Relaxed structures from a DFT study of As on N's site in GaN (P63mc)

They can include metastable forms and reference structures, such as a clean host or a free molecule. Learned potentials proposed many of the starting structures, and made any amorphous part.

A periodic cell (AsGa36N35, charge +2), relaxed in HSE06:
72
Lattice="9.5516 0 0 4.7758 8.2719 0 0 0 10.3689" pbc="T T T"
Ga 4.777 4.596 0.016
Ga 9.559 7.357 0.002
As 9.595 1.863 1.852
N 3.158 1.831 1.955
N 6.375 1.845 1.955
N 4.753 4.576 1.971
N 7.916 4.644 1.954
N 11.133 4.588 1.953
N 6.388 7.283 1.954
N 12.74 7.337 1.956
N 9.559 7.357 1.968
Ga 4.755 0.903 2.614
Ga 3.173 3.675 2.622
Ga 6.355 3.702 2.618
Ga 4.788 6.402 2.617
Ga 7.962 6.431 2.612
Ga 11.122 6.418 2.613
Ga 1.802 0.697 2.772
Ga 7.651 0.723 2.809
Ga 9.481 3.96 2.762
N 4.787 0.923 4.545
N 11.152 6.444 4.546
N 1.633 0.89 4.647
N 7.934 0.902 4.644
N 3.185 3.678 4.556
N 6.369 3.684 4.556
N 9.549 3.729 4.645
N 4.783 6.429 4.556
N 7.973 6.443 4.555
Ga 3.22 1.861 5.229
Ga 6.337 1.877 5.24
Ga 9.572 1.853 5.194
Ga 4.776 4.595 5.212
Ga 7.926 4.624 5.238
Ga 11.179 4.618 5.228
Ga 6.374 7.307 5.242
Ga 12.753 7.305 5.242
Ga 9.559 7.358 5.215
N 9.557 1.841 7.148
N 3.213 1.851 7.15
N 11.171 4.614 7.15
N 6.349 1.854 7.158
N 4.775 4.593 7.158
N 7.931 4.613 7.156
N 6.369 7.318 7.159
N 12.742 7.327 7.16
N 9.557 7.356 7.156
Ga 1.637 0.891 7.698
Ga 7.931 0.901 7.705
Ga 9.551 3.73 7.696
Ga 4.779 0.914 7.802
Ga 3.191 3.681 7.8
Ga 6.36 3.687 7.807
Ga 4.781 6.42 7.809
Ga 7.969 6.438 7.806
Ga 11.142 6.438 7.803
N 1.65 0.889 9.636
N 9.556 3.746 9.632
N 7.933 0.904 9.657
N 7.973 6.443 9.749
N 4.788 0.924 9.756
N 3.185 3.677 9.756
N 6.374 3.683 9.76
N 4.783 6.436 9.762
N 11.153 6.444 9.755
Ga 9.579 1.858 9.919
Ga 3.184 1.835 10.337
Ga 6.382 1.844 10.338
Ga 11.14 4.6 10.341
Ga 12.746 7.362 10.343
Ga 7.97 4.606 10.359
Ga 6.379 7.356 10.359

A periodic cell (AsGa36N35), relaxed in HSE06:
72
Lattice="9.5516 0 0 4.7758 8.2719 0 0 0 10.3689" pbc="T T T"
Ga 4.782 4.6 0.018
Ga 9.557 7.357 0.006
N 3.241 1.838 1.948
N 6.311 1.839 1.949
As 9.553 1.838 1.894
N 7.934 4.642 1.948
N 11.172 4.643 1.948
N 6.396 7.305 1.949
N 12.708 7.303 1.95
N 4.778 4.596 1.964
N 9.552 7.352 1.963
Ga 4.776 0.917 2.597
Ga 3.183 3.676 2.59
Ga 6.371 3.675 2.591
Ga 4.777 6.437 2.591
Ga 7.962 6.434 2.596
Ga 11.142 6.433 2.597
Ga 1.817 0.791 2.705
Ga 7.737 0.79 2.704
Ga 9.553 3.933 2.704
N 4.782 0.918 4.549
N 3.191 3.681 4.545
N 6.373 3.681 4.546
N 4.782 6.437 4.546
N 7.97 6.441 4.549
N 11.146 6.441 4.549
N 1.643 0.897 4.627
N 7.921 0.897 4.626
N 9.557 3.732 4.626
Ga 9.557 1.842 5.14
Ga 3.217 1.856 5.209
Ga 6.346 1.856 5.21
Ga 4.781 4.6 5.187
Ga 7.94 4.617 5.209
Ga 11.175 4.617 5.209
Ga 6.375 7.326 5.211
Ga 12.74 7.327 5.211
Ga 9.557 7.357 5.199
N 9.552 1.838 7.111
N 3.209 1.854 7.141
N 6.344 1.854 7.141
N 4.777 4.596 7.145
N 7.934 4.608 7.14
N 11.171 4.608 7.14
N 6.367 7.323 7.142
N 12.738 7.324 7.142
N 9.553 7.353 7.148
Ga 1.621 0.903 7.694
Ga 7.933 0.904 7.695
Ga 9.553 3.709 7.693
Ga 4.777 0.917 7.794
Ga 3.192 3.68 7.796
Ga 6.362 3.68 7.796
Ga 4.777 6.426 7.797
Ga 7.963 6.434 7.794
Ga 11.142 6.434 7.794
N 1.646 0.897 9.623
N 7.921 0.898 9.625
N 9.558 3.736 9.623
N 4.783 0.92 9.736
N 3.188 3.68 9.747
N 6.375 3.68 9.747
N 4.782 6.44 9.747
N 7.968 6.44 9.736
N 11.147 6.441 9.736
Ga 9.559 1.845 10.003
Ga 3.184 1.833 10.362
Ga 6.381 1.833 10.363
Ga 7.977 4.598 10.362
Ga 11.138 4.6 10.361
Ga 6.377 7.369 10.363
Ga 12.737 7.369 10.363

A periodic cell (AsGa36N35, charge +1, net moment 1 μB), relaxed in HSE06:
72
Lattice="9.5516 0 0 4.7758 8.2719 0 0 0 10.3689" pbc="T T T"
Ga 4.78 4.598 0.009
N 3.201 1.834 1.947
N 6.35 1.843 1.946
As 9.568 1.851 1.868
N 7.926 4.646 1.944
N 11.154 4.622 1.946
N 6.394 7.294 1.945
N 12.727 7.321 1.946
N 4.767 4.586 1.96
N 9.558 7.357 1.957
Ga 4.77 0.911 2.598
Ga 3.178 3.678 2.599
Ga 6.366 3.693 2.597
Ga 4.785 6.419 2.596
Ga 7.967 6.435 2.596
Ga 11.136 6.429 2.596
Ga 1.809 0.739 2.734
Ga 9.518 3.949 2.725
Ga 7.699 0.754 2.753
N 4.787 0.924 4.539
N 3.19 3.682 4.543
N 6.373 3.685 4.543
N 4.785 6.434 4.543
N 7.974 6.444 4.544
N 11.151 6.445 4.54
N 1.639 0.895 4.631
N 7.933 0.902 4.627
N 9.555 3.733 4.629
Ga 3.221 1.861 5.211
Ga 6.344 1.869 5.216
Ga 9.567 1.851 5.162
Ga 4.78 4.598 5.192
Ga 7.935 4.623 5.216
Ga 11.179 4.62 5.211
Ga 6.376 7.317 5.219
Ga 12.749 7.316 5.218
Ga 9.561 7.36 5.198
N 9.555 1.841 7.124
N 3.211 1.854 7.138
N 6.348 1.855 7.141
N 4.777 4.596 7.144
N 7.935 4.612 7.141
N 11.171 4.612 7.138
N 6.369 7.323 7.143
N 12.741 7.327 7.142
N 9.556 7.356 7.143
Ga 1.629 0.899 7.691
Ga 7.932 0.903 7.694
Ga 9.553 3.722 7.69
Ga 4.779 0.918 7.79
Ga 3.192 3.682 7.791
Ga 6.363 3.685 7.793
Ga 4.78 6.424 7.795
Ga 7.968 6.439 7.793
Ga 11.144 6.438 7.791
N 1.646 0.895 9.625
N 7.926 0.901 9.632
N 9.557 3.741 9.623
N 4.785 0.924 9.739
N 3.187 3.679 9.745
N 6.376 3.682 9.746
N 4.783 6.439 9.747
N 7.972 6.443 9.735
N 11.151 6.443 9.738
Ga 9.565 1.85 9.954
Ga 3.183 1.835 10.343
Ga 6.382 1.839 10.34
Ga 11.14 4.601 10.347
Ga 12.742 7.366 10.345
Ga 7.974 4.604 10.353
Ga 6.379 7.363 10.353
Ga 9.559 7.359 10.365

A periodic cell (AsGa36N35, charge +4, net moment 2 μB), relaxed in HSE06:
72
Lattice="9.5516 0 0 4.7758 8.2719 0 0 0 10.3689" pbc="T T T"
Ga 4.79 4.604 0.01
Ga 9.573 7.365 0.009
Ga 6.361 1.895 0.079
Ga 12.78 7.318 0.081
As 9.174 1.624 1.417
N 3.145 1.838 1.938
N 7.918 4.592 1.942
N 11.125 4.561 1.937
N 6.344 7.318 1.942
N 6.3 1.834 2.038
N 4.757 4.584 1.957
N 9.534 7.341 1.963
N 12.699 7.295 2.039
Ga 4.704 0.89 2.616
Ga 3.18 3.674 2.603
Ga 6.327 3.693 2.632
Ga 4.769 6.39 2.632
Ga 7.947 6.426 2.59
Ga 11.085 6.383 2.615
Ga 1.802 0.753 2.68
Ga 9.514 3.945 2.682
Ga 7.553 0.682 2.904
N 3.188 3.68 4.538
N 7.966 6.438 4.528
N 1.588 0.911 4.562
N 4.766 0.908 4.551
N 6.355 3.689 4.562
N 9.543 3.68 4.564
N 4.78 6.417 4.561
N 11.129 6.432 4.551
N 7.925 0.899 4.738
Ga 9.578 1.855 5.143
Ga 3.21 1.868 5.186
Ga 6.276 1.899 5.223
Ga 4.769 4.592 5.218
Ga 7.916 4.622 5.19
Ga 11.182 4.605 5.187
Ga 12.742 7.243 5.222
Ga 6.367 7.302 5.188
Ga 9.545 7.349 5.215
N 3.252 1.861 7.115
N 7.929 4.629 7.116
N 11.198 4.641 7.116
N 6.382 7.306 7.113
N 6.361 1.873 7.174
N 4.787 4.601 7.161
N 12.763 7.328 7.173
N 9.571 7.363 7.16
Ga 7.937 0.905 7.335
N 9.596 1.862 7.255
Ga 1.77 0.827 7.647
Ga 9.563 3.873 7.649
Ga 4.804 0.915 7.814
Ga 3.206 3.688 7.788
Ga 6.37 3.707 7.814
Ga 4.803 6.419 7.814
Ga 7.983 6.446 7.791
Ga 11.154 6.458 7.815
Ga 9.709 1.925 9.361
N 1.709 0.89 9.617
N 9.586 3.788 9.623
N 3.205 3.688 9.737
N 7.987 6.449 9.736
N 4.85 0.936 9.761
N 6.397 3.683 9.762
N 4.796 6.455 9.761
N 11.195 6.487 9.763
N 8.211 1.065 10.267
Ga 3.224 1.858 10.342
Ga 7.976 4.617 10.348
Ga 11.181 4.619 10.344
Ga 6.394 7.356 10.347

A periodic cell (AsGa36N35, charge +4, net moment 2 μB), relaxed in DD-RSH-CAM:
72
Lattice="9.5516 0 0 4.7758 8.2719 0 0 0 10.3689" pbc="T T T"
Ga 4.79 4.604 0.01
Ga 9.573 7.365 0.008
Ga 6.357 1.895 0.08
Ga 12.779 7.315 0.082
As 9.157 1.615 1.404
N 3.144 1.838 1.938
N 7.92 4.592 1.943
N 11.125 4.56 1.938
N 6.345 7.32 1.943
N 6.305 1.834 2.039
N 4.758 4.584 1.959
N 9.536 7.342 1.964
N 12.701 7.299 2.041
Ga 4.704 0.893 2.612
Ga 3.18 3.674 2.602
Ga 6.329 3.694 2.632
Ga 4.772 6.391 2.632
Ga 7.948 6.426 2.587
Ga 11.088 6.382 2.611
Ga 1.803 0.753 2.683
Ga 9.515 3.947 2.685
Ga 7.547 0.678 2.917
N 4.768 0.909 4.548
N 3.189 3.68 4.538
N 7.967 6.439 4.527
N 11.131 6.433 4.548
N 1.591 0.911 4.565
N 6.357 3.691 4.563
N 9.543 3.682 4.568
N 4.782 6.417 4.562
N 7.925 0.899 4.752
Ga 9.58 1.856 5.145
Ga 3.213 1.868 5.185
Ga 6.275 1.902 5.225
Ga 4.77 4.593 5.218
Ga 7.916 4.624 5.191
Ga 11.183 4.607 5.187
Ga 12.744 7.24 5.224
Ga 6.369 7.302 5.189
Ga 9.546 7.35 5.213
N 3.253 1.861 7.114
N 7.928 4.63 7.117
N 11.198 4.641 7.116
N 6.382 7.305 7.114
N 6.359 1.874 7.175
N 4.787 4.601 7.162
N 12.763 7.325 7.173
N 9.572 7.363 7.16
Ga 7.935 0.904 7.325
N 9.595 1.862 7.26
Ga 1.771 0.827 7.646
Ga 9.563 3.874 7.647
Ga 4.804 0.915 7.814
Ga 3.207 3.688 7.788
Ga 6.37 3.707 7.815
Ga 4.804 6.419 7.814
Ga 7.983 6.447 7.791
Ga 11.155 6.458 7.815
Ga 9.706 1.923 9.352
N 1.706 0.89 9.614
N 9.585 3.784 9.621
N 3.204 3.687 9.738
N 7.987 6.449 9.738
N 4.847 0.936 9.763
N 6.396 3.683 9.764
N 4.795 6.455 9.763
N 11.194 6.484 9.764
N 8.207 1.063 10.258
Ga 3.22 1.857 10.341
Ga 7.976 4.616 10.348
Ga 11.179 4.616 10.342
Ga 6.394 7.356 10.347

A periodic cell (AsGa36N35, charge +3, net moment 1 μB), relaxed in DD-RSH-CAM:
72
Lattice="9.5516 0 0 4.7758 8.2719 0 0 0 10.3689" pbc="T T T"
Ga 4.793 4.603 0.01
Ga 9.582 7.372 0.011
Ga 6.399 1.898 0.102
Ga 12.799 7.342 0.113
As 9.235 1.689 1.543
N 3.134 1.817 1.944
N 7.883 4.646 1.94
N 11.112 4.565 1.935
N 6.356 7.273 1.944
N 4.74 4.561 1.955
N 9.536 7.345 1.962
N 6.308 1.824 2.058
N 12.679 7.247 2.054
Ga 1.697 0.747 2.627
Ga 4.694 0.888 2.617
Ga 3.153 3.66 2.592
Ga 6.331 3.697 2.622
Ga 9.47 3.868 2.592
Ga 4.769 6.375 2.622
Ga 7.948 6.436 2.594
Ga 11.073 6.361 2.611
Ga 7.58 0.648 2.892
N 3.183 3.674 4.536
N 9.535 3.676 4.533
N 7.969 6.444 4.54
N 1.586 0.904 4.555
N 4.764 0.908 4.555
N 6.355 3.689 4.558
N 4.783 6.41 4.56
N 11.125 6.428 4.553
N 7.923 0.888 4.75
Ga 9.579 1.856 5.124
Ga 3.198 1.855 5.173
Ga 6.276 1.897 5.209
Ga 4.768 4.587 5.21
Ga 7.925 4.621 5.171
Ga 11.164 4.597 5.165
Ga 12.741 7.231 5.215
Ga 6.369 7.307 5.183
Ga 9.547 7.35 5.211
N 3.249 1.857 7.112
N 7.931 4.632 7.103
N 11.199 4.643 7.101
N 6.381 7.315 7.115
N 6.364 1.874 7.165
N 4.79 4.6 7.16
N 12.767 7.326 7.168
N 9.577 7.368 7.163
Ga 7.949 0.91 7.302
N 9.597 1.869 7.272
Ga 1.756 0.839 7.663
Ga 9.565 3.872 7.65
Ga 4.808 0.922 7.816
Ga 3.204 3.688 7.78
Ga 6.378 3.707 7.809
Ga 4.806 6.422 7.815
Ga 7.983 6.45 7.784
Ga 11.161 6.458 7.815
Ga 9.702 1.946 9.431
N 1.712 0.899 9.623
N 9.591 3.822 9.597
N 3.206 3.69 9.732
N 7.994 6.464 9.726
N 4.87 0.949 9.767
N 6.404 3.685 9.759
N 4.799 6.455 9.763
N 11.212 6.505 9.763
Ga 11.183 4.632 10.347
N 8.246 1.081 10.353
Ga 3.231 1.859 10.35
Ga 7.978 4.631 10.355
Ga 6.397 7.357 10.359

A periodic cell (AsGa36N35, charge +2), relaxed in DD-RSH-CAM:
72
Lattice="9.5516 0 0 4.7758 8.2719 0 0 0 10.3689" pbc="T T T"
Ga 4.776 4.595 0.018
Ga 9.559 7.357 0.002
As 9.605 1.871 1.835
N 3.151 1.83 1.955
N 6.381 1.845 1.956
N 4.753 4.575 1.973
N 7.916 4.644 1.955
N 11.129 4.585 1.954
N 6.388 7.281 1.955
N 12.742 7.34 1.957
N 9.558 7.357 1.97
Ga 4.755 0.906 2.61
Ga 3.172 3.675 2.623
Ga 6.355 3.703 2.618
Ga 4.788 6.402 2.617
Ga 7.961 6.43 2.609
Ga 11.125 6.417 2.609
Ga 1.806 0.689 2.78
Ga 7.643 0.716 2.822
Ga 9.478 3.968 2.768
N 4.787 0.923 4.543
N 11.152 6.444 4.545
N 3.185 3.678 4.557
N 6.369 3.684 4.558
N 4.783 6.428 4.558
N 7.973 6.443 4.554
N 1.634 0.889 4.654
N 7.934 0.902 4.653
N 9.548 3.73 4.651
Ga 3.221 1.861 5.229
Ga 6.336 1.877 5.242
Ga 9.571 1.853 5.196
Ga 4.775 4.594 5.212
Ga 7.925 4.625 5.24
Ga 11.179 4.619 5.228
Ga 6.373 7.305 5.243
Ga 12.752 7.303 5.244
Ga 9.559 7.358 5.214
N 3.215 1.852 7.15
N 11.173 4.615 7.149
N 9.558 1.841 7.154
N 6.347 1.855 7.16
N 4.775 4.593 7.159
N 7.929 4.614 7.157
N 6.369 7.315 7.16
N 12.741 7.325 7.162
N 9.557 7.355 7.156
Ga 1.641 0.889 7.693
Ga 7.928 0.899 7.701
Ga 9.551 3.736 7.691
Ga 4.779 0.914 7.803
Ga 3.192 3.681 7.8
Ga 6.359 3.687 7.808
Ga 4.781 6.419 7.81
Ga 7.969 6.439 7.807
Ga 11.141 6.438 7.804
N 1.652 0.888 9.63
N 9.556 3.749 9.626
N 7.933 0.904 9.654
N 4.789 0.925 9.758
N 3.185 3.678 9.757
N 6.375 3.683 9.762
N 4.784 6.436 9.764
N 7.974 6.443 9.751
N 11.154 6.445 9.757
Ga 9.58 1.859 9.89
Ga 3.183 1.834 10.334
Ga 6.384 1.843 10.336
Ga 11.139 4.6 10.339
Ga 12.746 7.363 10.342
Ga 7.97 4.605 10.358
Ga 6.379 7.357 10.358

A periodic cell (AsGa36N35), relaxed in DD-RSH-CAM:
72
Lattice="9.5516 0 0 4.7758 8.2719 0 0 0 10.3689" pbc="T T T"
Ga 4.782 4.6 0.019
Ga 9.557 7.357 0.004
As 9.552 1.836 1.9
N 3.24 1.835 1.95
N 6.312 1.836 1.951
N 4.777 4.596 1.966
N 7.936 4.642 1.95
N 11.169 4.643 1.95
N 6.397 7.307 1.951
N 12.707 7.304 1.951
N 9.552 7.352 1.963
Ga 4.776 0.918 2.594
Ga 3.183 3.675 2.588
Ga 6.373 3.675 2.589
Ga 4.777 6.439 2.589
Ga 7.961 6.434 2.593
Ga 11.143 6.434 2.594
Ga 1.814 0.793 2.707
Ga 7.74 0.792 2.707
Ga 9.553 3.93 2.706
N 4.782 0.919 4.548
N 3.192 3.682 4.544
N 6.373 3.681 4.545
N 4.782 6.437 4.545
N 7.97 6.441 4.548
N 11.146 6.441 4.548
N 1.645 0.896 4.631
N 7.92 0.897 4.63
N 9.558 3.734 4.631
Ga 9.557 1.842 5.139
Ga 3.218 1.857 5.21
Ga 6.345 1.857 5.209
Ga 4.781 4.6 5.186
Ga 7.938 4.617 5.209
Ga 11.176 4.617 5.209
Ga 6.375 7.325 5.21
Ga 12.74 7.325 5.21
Ga 9.557 7.357 5.196
N 9.552 1.838 7.115
N 3.21 1.854 7.141
N 6.343 1.854 7.141
N 4.777 4.595 7.145
N 7.934 4.609 7.14
N 11.171 4.609 7.141
N 6.367 7.322 7.141
N 12.738 7.322 7.141
N 9.552 7.353 7.146
Ga 1.623 0.902 7.692
Ga 7.93 0.902 7.693
Ga 9.553 3.712 7.691
Ga 4.777 0.917 7.794
Ga 3.192 3.681 7.796
Ga 6.362 3.68 7.795
Ga 4.777 6.426 7.796
Ga 7.963 6.435 7.794
Ga 11.142 6.435 7.794
N 1.646 0.897 9.621
N 7.921 0.898 9.623
N 9.558 3.737 9.62
N 4.783 0.921 9.738
N 3.189 3.68 9.748
N 6.375 3.68 9.748
N 4.782 6.441 9.748
N 7.968 6.44 9.738
N 11.148 6.44 9.738
Ga 9.559 1.845 9.996
Ga 3.183 1.833 10.362
Ga 6.381 1.833 10.362
Ga 7.977 4.597 10.362
Ga 11.138 4.599 10.361
Ga 6.377 7.369 10.362
Ga 12.737 7.37 10.362

A periodic cell (AsGa36N35, charge +1, net moment 1 μB), relaxed in DD-RSH-CAM:
72
Lattice="9.5516 0 0 4.7758 8.2719 0 0 0 10.3689" pbc="T T T"
Ga 4.78 4.598 0.01
N 3.198 1.833 1.948
N 6.352 1.842 1.946
As 9.569 1.855 1.861
N 7.927 4.646 1.945
N 11.153 4.622 1.947
N 6.394 7.293 1.946
N 12.727 7.321 1.947
N 4.767 4.585 1.961
N 9.558 7.357 1.959
Ga 4.77 0.912 2.596
Ga 3.177 3.679 2.598
Ga 6.367 3.693 2.596
Ga 4.785 6.419 2.595
Ga 7.966 6.435 2.594
Ga 11.138 6.428 2.594
Ga 1.812 0.734 2.74
Ga 9.518 3.956 2.73
Ga 7.697 0.749 2.759
N 4.787 0.923 4.539
N 3.19 3.682 4.544
N 6.373 3.685 4.544
N 4.785 6.434 4.544
N 7.974 6.445 4.544
N 11.151 6.445 4.54
N 1.64 0.894 4.636
N 7.932 0.902 4.633
N 9.555 3.735 4.633
Ga 3.222 1.861 5.211
Ga 6.343 1.869 5.217
Ga 9.566 1.851 5.162
Ga 4.78 4.598 5.192
Ga 7.934 4.624 5.217
Ga 11.179 4.621 5.211
Ga 6.376 7.316 5.22
Ga 12.748 7.315 5.219
Ga 9.561 7.359 5.197
N 9.555 1.841 7.127
N 3.212 1.854 7.138
N 6.347 1.856 7.141
N 4.777 4.595 7.145
N 7.933 4.613 7.141
N 11.173 4.613 7.138
N 6.369 7.321 7.143
N 12.741 7.325 7.143
N 9.556 7.356 7.144
Ga 1.632 0.897 7.687
Ga 7.929 0.901 7.69
Ga 9.553 3.725 7.686
Ga 4.779 0.918 7.791
Ga 3.192 3.682 7.791
Ga 6.362 3.685 7.793
Ga 4.78 6.424 7.795
Ga 7.968 6.439 7.793
Ga 11.143 6.438 7.792
N 1.648 0.894 9.621
N 7.925 0.9 9.628
N 9.557 3.743 9.618
N 4.785 0.925 9.741
N 3.187 3.68 9.746
N 6.376 3.682 9.747
N 4.784 6.439 9.748
N 7.972 6.443 9.737
N 11.151 6.443 9.74
Ga 9.565 1.85 9.934
Ga 3.182 1.835 10.341
Ga 6.383 1.839 10.339
Ga 11.139 4.601 10.346
Ga 12.742 7.367 10.345
Ga 7.974 4.603 10.352
Ga 6.379 7.363 10.352
Ga 9.559 7.359 10.364
